Monoclinic SrCd2PbTeSe3 from first principles

This crystal was built from SrCa2PbTe4 (P2/m) by replacing 75% of the Te by Se in an ordered pattern, then replacing Ca by Cd.

The geometry is from HSE06 (our DFT code, 420 eV cutoff) under symmetry constraints. Single-point runs followed with G0W0@HSE06 (VASP). Values from r2SCAN (our DFT code) follow a separate relaxation.

Computing times, on virtual CPUs of a shared AMD EPYC server
Method | k-points | One run
HSE06 (our DFT code) | 2×4×2 | 85 s on 1 CPU
r2SCAN (our DFT code) | 3×6×3 | 66 s on 1 CPU
r2SCAN+rVV10 (VASP) | 3×6×3 | not given
DD-r2SCANH (our DFT code) | 2×3×2 | 82 s on 1 CPU
G0W0@HSE06 (VASP) | 2×3×2 | not given
evGW0@r2SCAN (VASP) | 2×3×2 | not given
One run is the wall time to compute the 8-atom cell from scratch, at fixed geometry with those k-points, plus any analysis of its bands, orbitals and charges, which differs between methods. One run of DD-r2SCANH (our DFT code) leaves out the run for its permittivity. Semilocal runs correct the energies, forces and stresses of HSE06 (our DFT code) for a coarse k-mesh, and a single run's time leaves them out.

An atom moved by 1.1 Å as the cell relaxed, so its bonds may not be those that it was built with. The cell's proportions changed by 41% as it relaxed. The G0W0@HSE06 gap is rough, as its basis and k-mesh aren't fully converged. Spin-orbit coupling is left out of the properties listed below, though the crystal holds Pb and Te. The HSE06 k-mesh is coarse, which can put its gap about 0.05 eV off.

Property | Method and value
Band gap (eV) | HSE06 gives 1.78, G0W0@HSE06 gives 2.22, r2SCAN gives 1.48
Formation energy (eV/atom) | HSE06 gives −0.983, r2SCAN gives −1.021
Volume per atom (Å³) | HSE06 gives 32.07, r2SCAN gives 31.99
Harmonic-mean electron mass (m_e) | r2SCAN gives 0.311
Harmonic-mean hole mass (m_e) | r2SCAN gives 0.58

In HSE06 the gap is indirect. The self-consistent evGW0@r2SCAN in the program VASP gives a band gap of 2.18 eV.

At 0 K, HSE06 finds no imaginary vibration at the zone centre.

The crystal is monoclinic (Pm). Its primitive cell in POSCAR format:
SrCd2PbTeSe3
1.0
7.6386 0 1.3493
0 4.4699 0
-1.2787 0 7.2876
Cd Sr Se Te Pb
2 1 3 1 1
Direct
0.1425 0.5 0.5599
0.6011 0 0.5637
0.9656 0 0.0085
0.2836 0 0.7112
0.6192 0 0.2111
0.1362 0.5 0.2097
0.7949 0.5 0.7057
0.4568 0.5 0.0301